Relaxed structures: Cu

A uniaxial stress strained pure Cu along [11-20]. Positive strain is tensile. The atoms and the rest of the lattice relaxed, so that the only stress is the imposed one.

Cu (P63/mmc), relaxed in LDA:
{"group": "P6_3/mmc", "cell": {"a": 2.489, "c": 8.121}, "sites": [["Cu", "2a", 0, 0, 0], ["Cu", "2c", "1/3", "2/3", 0.25]]}

Cu (P63/mmc), +0.5% uniaxial strain along [11-20], relaxed in LDA:
{"group": "Cmcm", "cell": {"a": 2.501, "b": 4.299, "c": 8.115}, "sites": [["Cu", "4a", 0, 0, 0], ["Cu", "4c", 0, 0.3357, 0.75]]}

Cu (P63/mmc), +1% uniaxial strain along [11-20], relaxed in LDA:
{"group": "Cmcm", "cell": {"a": 2.514, "b": 4.287, "c": 8.109}, "sites": [["Cu", "4a", 0, 0, 0], ["Cu", "4c", 0, 0.3383, 0.75]]}

Cu (P63/mmc), +1.5% uniaxial strain along [11-20], relaxed in LDA:
{"group": "Cmcm", "cell": {"a": 2.526, "b": 4.275, "c": 8.102}, "sites": [["Cu", "4a", 0, 0, 0], ["Cu", "4c", 0, 0.3408, 0.75]]}

Cu (P63/mmc), +1.5% uniaxial strain along [11-20], other dimensions held, relaxed in LDA:
{"group": "Cmcm", "cell": {"a": 2.526, "b": 4.311, "c": 8.122}, "sites": [["Cu", "4a", 0, 0, 0], ["Cu", "4c", 0, 0.338, 0.75]]}
